Computed properties of ZnCo6P4 (P-6m2)

This crystal was built from MgCo6P4 (P-6m2) by replacing Mg by Zn.

r2SCAN: meta-GGA DFT (VASP), gave the structure
PBEsol: plane-wave DFT (VASP), relaxed for itself
PET-OMat-S: machine-learned potential, relaxed for itself

Computing times, on virtual CPUs of a shared Intel Xeon server
Method | k-points | One run
r2SCAN (VASP) | 5×5×9 | not given
r2SCAN (GPAW) | 5×5×9 | 6.5 min on 8 CPUs
PBEsol (VASP) | 5×5×9 | not given
SCAN (VASP) | 5×5×9 | not given
PET-OMat-S | n/a | under 1 s on 1 CPU
One run is the wall time to compute the 11-atom cell from scratch, at fixed geometry with those k-points, plus any analysis of its bands, orbitals and charges, which differs between methods.

The properties listed below are for a state with no moment on Co. The formation energy's elemental references include orthorhombic P. The density of states is a broadened average over interpolated bands, and can be 20% or more from the value at the Fermi level itself.

The crystal is hexagonal (P-6m2). Its primitive cell in extended XYZ format, in Å:
11
Lattice="0 3.2737 -5.6702 0 3.2737 5.6702 3.2599 0 0" pbc="T T T"
Zn 0 0 0
P 1.63 3.274 -3.554
P 1.63 1.833 -1.058
P 0 3.274 1.89
P 1.63 4.715 -1.058
Co 1.63 3.274 3.461
Co 1.63 1.913 1.105
Co 0 1.972 -2.641
Co 0 4.575 -2.641
Co 0 3.274 -0.387
Co 1.63 4.634 1.105

Property | r2SCAN | PBEsol | PET-OMat-S
Formation energy (eV/atom) | −0.431 | −0.626 | −0.537
Volume per atom (Å³) | 11.00 | 10.89 | 11.27
Bulk modulus (GPa) | n/a | n/a | 201
Density of states within 0.4 eV of E_F (states/eV per atom) | 0.55 | 0.56 | n/a

It has no band gap in r2SCAN, and the states at the Fermi level are mainly Co d.

At 0 K, PET-OMat-S finds no imaginary vibration in a supercell of 22 atoms.